Relaxed structures: Sr2CrReO6

In Sr2CrReO6, every Sr atom was replaced by Ca or Ba. Each began in the structure of Sr2CrReO6, and the atoms and the lattice relaxed within its symmetry.

Ca2CrReO6 (Fm-3m), held on the lattice of Sr2CrReO6, spin-polarized, relaxed in PBE (Quantum ESPRESSO) (doubtful):
{"group": "Fm-3m", "cell": {"a": 7.855}, "sites": [["Ca", "8c", 0.25, 0.25, 0.25], ["Cr", "4b", 0, 0, 0.5], ["O", "24e", 0, 0, 0.25], ["Re", "4a", 0, 0, 0]]}
